Relaxed structures: TiMo

Films of TiMo with (110) faces were cut to different thicknesses. Each has the bulk's composition, and bare surfaces. Indices refer to the conventional cell of the ordered crystal (C2/m). On the cubic axes of the simpler crystal in which Ti and Mo aren't told apart, (110) is of the type {310}. The in-plane lattice was held at the bulk's, and all atoms relaxed.

TiMo (C2/m), relaxed in LDA (GPAW):
{"group": "C2/m", "cell": {"a": 9.925, "b": 3.094, "c": 6.331, "beta": 110.74}, "sites": [["Mo", "2a", 0, 0, 0], ["Mo", "4i", 0.165, 0.5, 0.841], ["Ti", "2c", 0, 0, 0.5], ["Ti", "4i", 0.1676, 0.5, 0.3196]]}

The (110) surface of TiMo (C2/m), 3.9 Å film, relaxed in LDA (GPAW):
8
Lattice="6.3314 -0.0069 0 -1.7522 4.894 0 0 0 15.9359" pbc="T T F"
Ti 1.43 4.035 6.722
Mo 4.613 4.249 6.787
Ti 3.111 1.986 7.349
Mo -0.139 2.104 7.475
Mo 2.969 4.743 8.461
Ti -0.281 4.861 8.587
Mo 4.549 2.591 9.149
Ti 1.4 2.813 9.214

The (110) surface of TiMo (C2/m), 6.9 Å film, relaxed in LDA (GPAW):
14
Lattice="6.3314 -0.0069 0 -1.7522 4.894 0 0 0 18.8718" pbc="T T F"
Ti 1.394 3.882 6.68
Mo 4.58 4.019 6.701
Ti 3.154 2.01 7.442
Mo -0.172 2.113 7.47
Mo 3.017 4.875 8.398
Ti 1.441 0.022 8.486
Ti 1.416 2.935 9.436
Mo 4.581 2.931 9.436
Ti 3.142 0.953 10.386
Mo -0.185 0.995 10.473
Mo 3.003 3.757 11.402
Ti -0.322 3.859 11.43
Mo 4.583 1.844 12.171
Ti 1.437 1.988 12.192

The (110) surface of TiMo (C2/m), 9.8 Å film, relaxed in LDA (GPAW):
20
Lattice="6.3314 -0.0069 0 -1.7522 4.894 0 0 0 21.8077" pbc="T T F"
Ti 1.417 3.877 6.687
Mo 4.608 3.986 6.7
Ti 3.184 2.005 7.446
Mo -0.153 2.102 7.469
Mo 3.024 4.872 8.411
Ti 1.447 0.029 8.469
Ti 1.404 2.935 9.404
Mo 4.578 2.939 9.432
Mo -0.164 1.006 10.443
Ti 3.146 0.969 10.392
Ti -0.314 3.923 11.416
Mo 2.997 3.886 11.365
Mo 4.585 1.946 12.375
Ti 1.428 1.957 12.403
Ti 1.385 4.863 13.339
Mo 6.14 0.013 13.397
Mo 2.985 2.79 14.339
Ti -0.351 2.887 14.362
Mo 4.555 0.899 15.108
Ti 1.415 1.015 15.121
